Orthorhombic Ag2ZnNiF7 from first principles

The starting structure is that of Na2MgAlF7 (Ima2), with Al replaced by Ni, Mg replaced by Zn, and Na replaced by Ag.

Method
VASP relaxed the atoms and the lattice in PBE+U, with PBE PAW potentials (F, Ni_pv, Zn, Ag), a 520 eV cutoff, Gaussian smearing of 0.05 eV, U = 6.2 eV on Ni d and 4×4×4 k-points along the computed cell's own vectors. r2SCAN was run once at that geometry, with no U, from the same starting spins. The spins are collinear and spin–orbit coupling is left out, so no moment has an orbital part. An atom's moment is the part within a sphere round it, so the atoms' moments needn't add up to the cell's. In a test, such moments on V to Ni lay typically 0.2 to 0.4 μB from measured ordered moments. In a test, a search of spin orders like the one below ended with antiparallel spins for three in four known antiferromagnets, and with parallel ones for seven in eight ferromagnets.

Computing times, on virtual CPUs of a shared Intel Xeon server
Method | k-points | Work | Runs | Total CPU time
PBE+U (VASP) | 4×4×4 | 1 cell of 22 atoms, relaxed | 14 | 16 h
r2SCAN (VASP) | 4×4×4 | 1 cell of 22 atoms, fixed geometry | 1 | 3.3 h
A total includes any relaxation, mostly from another method's geometry, and further runs for band edges, spin states, other properties or references, whose cells and meshes can differ.

In a metal, r2SCAN tends to overstate moments. The PBE+U formation energy is against the pure elements, each relaxed by the same method but with no U on Ni. It includes the fitted corrections of Wang et al. (2021) that the Materials Project uses: −0.462 eV for each F and −2.541 eV for each Ni. In a test on known compounds, such values lay typically 0.05 eV per atom from measured enthalpies, and over 0.18 in one case of ten. It doesn't show whether the crystal is stable against other compounds.

Results
Net spin moment of the 22-atom cell: PBE+U gives 0.00 μB, r2SCAN gives 0.00 μB
Formation energy: PBE+U gives −1.952 eV/atom
Volume: PBE+U gives 13.36 Å³ per atom

In PBE+U the state given has antiparallel spins that cancel, and no gap or one of under 0.1 eV. Its spins started with sizes of 1 μB on Ni. The crystal was first relaxed from a start with parallel spins, and one other pattern of signs was then tried at that geometry. That lay 81 meV per atom of Ni below the first state, so it was relaxed in its turn and is the one given. The first had parallel spins, with a net moment of 4.06 μB for this cell. An order that wasn't tried may lie lower. The relaxation kept the symmetry of the atoms and their starting spins. Any distortions of under 0.02 Å were then averaged out. The crystal started in the space group Ima2 and ended in Imma. That change may belong to this one state at 0 K, and need not be seen in a sample.

Structure
The crystal is orthorhombic (Imma). Its 22-atom cell in extended XYZ format, in Å:
22
Lattice="-5.399 3.7288 3.6491 5.399 -3.7288 3.6491 5.399 3.7288 -3.6491" pbc="T T T"
F -1.254 3.331 0.856
F 1.254 4.127 0.856
F 4.145 4.127 0.856
F 1.254 -0.398 4.505
F 4.145 -0.398 1.499
F 6.653 0.398 1.499
F 4.145 4.127 -2.15
F 1.254 -0.398 1.499
F 8.099 1.126 -0.647
F -2.7 2.603 3.002
F 0.959 1.87 3.002
F 4.44 1.859 -0.647
F 0.959 1.859 -0.647
F 4.44 1.87 3.002
Ni 0 0 3.002
Ni 5.399 0 3.002
Zn -2.7 1.864 4.827
Zn 2.7 -1.864 4.827
Ag 2.7 1.864 4.827
Ag 2.7 1.864 1.178
Ag 0 0 6.651
Ag 0 3.729 3.002

Spin moments in μB, in the same order of atoms:
PBE+U: −0.05 −0.05 0.05 0.05 −0.05 −0.05 0.05 0.05 0.00 0.00 −0.08 −0.08 0.08 0.08 1.84 −1.84 0.00 0.00 0.00 0.00 0.48 −0.48
r2SCAN: −0.07 −0.07 0.07 0.07 −0.07 −0.07 0.07 0.07 0.00 0.00 −0.06 −0.06 0.06 0.06 1.82 −1.82 0.00 0.00 0.00 0.00 0.48 −0.48